Relaxed structures: GeSiC2

A uniaxial stress strained GeSiC2 along [0001]. Positive strain is tensile. Indices refer to the conventional cell of the ordered crystal (P-6m2). The atoms and the rest of the lattice relaxed, so that the only stress is the imposed one.

GeSiC2 (P-6m2), relaxed in PBE+D3(BJ) (VASP):
{"group": "P-6m2", "cell": {"a": 3.161, "c": 6.692}, "sites": [["C", "1b", 0, 0, 0.5], ["C", "1c", "1/3", "2/3", 0], ["Ge", "1a", 0, 0, 0], ["Si", "1f", "2/3", "1/3", 0.5]]}

GeSiC2 (P-6m2), relaxed in PBEsol+D3(BJ)-ATM (our DFT code):
{"group": "P-6m2", "cell": {"a": 3.15, "c": 6.462}, "sites": [["C", "1b", 0, 0, 0.5], ["C", "1c", "1/3", "2/3", 0], ["Ge", "1a", 0, 0, 0], ["Si", "1f", "2/3", "1/3", 0.5]]}

GeSiC2 (P-6m2), relaxed in r2SCAN+D3(BJ) (our DFT code):
{"group": "P-6m2", "cell": {"a": 3.146, "c": 7.011}, "sites": [["C", "1b", 0, 0, 0.5], ["C", "1c", "1/3", "2/3", 0], ["Ge", "1a", 0, 0, 0], ["Si", "1f", "2/3", "1/3", 0.5]]}

GeSiC2 (P-6m2), relaxed in vdW-DF-cx (SIESTA):
{"group": "P-6m2", "cell": {"a": 3.193, "c": 6.808}, "sites": [["C", "1b", 0, 0, 0.5], ["C", "1c", "1/3", "2/3", 0], ["Ge", "1a", 0, 0, 0], ["Si", "1f", "2/3", "1/3", 0.5]]}

GeSiC2 (P-6m2), -1% uniaxial strain along [0001], relaxed in PBE+D3(BJ) (VASP):
{"group": "P-6m2", "cell": {"a": 3.161, "c": 6.621}, "sites": [["C", "1b", 0, 0, 0.5], ["C", "1c", "1/3", "2/3", 0], ["Ge", "1a", 0, 0, 0], ["Si", "1f", "2/3", "1/3", 0.5]]}

GeSiC2 (P-6m2), -1% uniaxial strain along [0001], relaxed in PBEsol+D3(BJ)-ATM (our DFT code):
{"group": "P-6m2", "cell": {"a": 3.15, "c": 6.401}, "sites": [["C", "1b", 0, 0, 0.5], ["C", "1c", "1/3", "2/3", 0], ["Ge", "1a", 0, 0, 0], ["Si", "1f", "2/3", "1/3", 0.5]]}

GeSiC2 (P-6m2), -1% uniaxial strain along [0001], relaxed in vdW-DF-cx (SIESTA):
{"group": "P-6m2", "cell": {"a": 3.194, "c": 6.743}, "sites": [["C", "1b", 0, 0, 0.5], ["C", "1c", "1/3", "2/3", 0], ["Ge", "1a", 0, 0, 0], ["Si", "1f", "2/3", "1/3", 0.5]]}

GeSiC2 (P-6m2), -0.5% uniaxial strain along [0001], relaxed in PBE+D3(BJ) (VASP):
{"group": "P-6m2", "cell": {"a": 3.161, "c": 6.655}, "sites": [["C", "1b", 0, 0, 0.5], ["C", "1c", "1/3", "2/3", 0], ["Ge", "1a", 0, 0, 0], ["Si", "1f", "2/3", "1/3", 0.5]]}

GeSiC2 (P-6m2), -0.5% uniaxial strain along [0001], relaxed in PBEsol+D3(BJ)-ATM (our DFT code):
{"group": "P-6m2", "cell": {"a": 3.15, "c": 6.433}, "sites": [["C", "1b", 0, 0, 0.5], ["C", "1c", "1/3", "2/3", 0], ["Ge", "1a", 0, 0, 0], ["Si", "1f", "2/3", "1/3", 0.5]]}

GeSiC2 (P-6m2), -0.5% uniaxial strain along [0001], relaxed in vdW-DF-cx (SIESTA):
{"group": "P-6m2", "cell": {"a": 3.194, "c": 6.777}, "sites": [["C", "1b", 0, 0, 0.5], ["C", "1c", "1/3", "2/3", 0], ["Ge", "1a", 0, 0, 0], ["Si", "1f", "2/3", "1/3", 0.5]]}

GeSiC2 (P-6m2), +0.5% uniaxial strain along [0001], relaxed in PBE+D3(BJ) (VASP):
{"group": "P-6m2", "cell": {"a": 3.161, "c": 6.722}, "sites": [["C", "1b", 0, 0, 0.5], ["C", "1c", "1/3", "2/3", 0], ["Ge", "1a", 0, 0, 0], ["Si", "1f", "2/3", "1/3", 0.5]]}

GeSiC2 (P-6m2), +0.5% uniaxial strain along [0001], relaxed in PBEsol+D3(BJ)-ATM (our DFT code):
{"group": "P-6m2", "cell": {"a": 3.15, "c": 6.498}, "sites": [["C", "1b", 0, 0, 0.5], ["C", "1c", "1/3", "2/3", 0], ["Ge", "1a", 0, 0, 0], ["Si", "1f", "2/3", "1/3", 0.5]]}

GeSiC2 (P-6m2), +0.5% uniaxial strain along [0001], relaxed in vdW-DF-cx (SIESTA):
{"group": "P-6m2", "cell": {"a": 3.193, "c": 6.845}, "sites": [["C", "1b", 0, 0, 0.5], ["C", "1c", "1/3", "2/3", 0], ["Ge", "1a", 0, 0, 0], ["Si", "1f", "2/3", "1/3", 0.5]]}

GeSiC2 (P-6m2), +1% uniaxial strain along [0001], relaxed in PBE+D3(BJ) (VASP):
{"group": "P-6m2", "cell": {"a": 3.161, "c": 6.755}, "sites": [["C", "1b", 0, 0, 0.5], ["C", "1c", "1/3", "2/3", 0], ["Ge", "1a", 0, 0, 0], ["Si", "1f", "2/3", "1/3", 0.5]]}

GeSiC2 (P-6m2), +1% uniaxial strain along [0001], relaxed in PBEsol+D3(BJ)-ATM (our DFT code):
{"group": "P-6m2", "cell": {"a": 3.15, "c": 6.53}, "sites": [["C", "1b", 0, 0, 0.5], ["C", "1c", "1/3", "2/3", 0], ["Ge", "1a", 0, 0, 0], ["Si", "1f", "2/3", "1/3", 0.5]]}

GeSiC2 (P-6m2), +1% uniaxial strain along [0001], relaxed in r2SCAN+D3(BJ) (our DFT code):
{"group": "P-6m2", "cell": {"a": 3.146, "c": 7.084}, "sites": [["C", "1b", 0, 0, 0.5], ["C", "1c", "1/3", "2/3", 0], ["Ge", "1a", 0, 0, 0], ["Si", "1f", "2/3", "1/3", 0.5]]}

GeSiC2 (P-6m2), +1% uniaxial strain along [0001], relaxed in vdW-DF-cx (SIESTA):
{"group": "P-6m2", "cell": {"a": 3.193, "c": 6.879}, "sites": [["C", "1b", 0, 0, 0.5], ["C", "1c", "1/3", "2/3", 0], ["Ge", "1a", 0, 0, 0], ["Si", "1f", "2/3", "1/3", 0.5]]}

GeSiC2 (P-6m2), +1% uniaxial strain along [0001], other dimensions held, relaxed in PBE+D3(BJ) (VASP):
{"group": "P-6m2", "cell": {"a": 3.161, "c": 6.755}, "sites": [["C", "1b", 0, 0, 0.5], ["C", "1c", "1/3", "2/3", 0], ["Ge", "1a", 0, 0, 0], ["Si", "1f", "2/3", "1/3", 0.5]]}

GeSiC2 (P-6m2), +1% uniaxial strain along [0001], other dimensions held, relaxed in PBEsol+D3(BJ)-ATM (our DFT code):
{"group": "P-6m2", "cell": {"a": 3.15, "c": 6.53}, "sites": [["C", "1b", 0, 0, 0.5], ["C", "1c", "1/3", "2/3", 0], ["Ge", "1a", 0, 0, 0], ["Si", "1f", "2/3", "1/3", 0.5]]}

GeSiC2 (P-6m2), +1% uniaxial strain along [0001], other dimensions held, relaxed in vdW-DF-cx (SIESTA):
{"group": "P-6m2", "cell": {"a": 3.193, "c": 6.879}, "sites": [["C", "1b", 0, 0, 0.5], ["C", "1c", "1/3", "2/3", 0], ["Ge", "1a", 0, 0, 0], ["Si", "1f", "2/3", "1/3", 0.5]]}
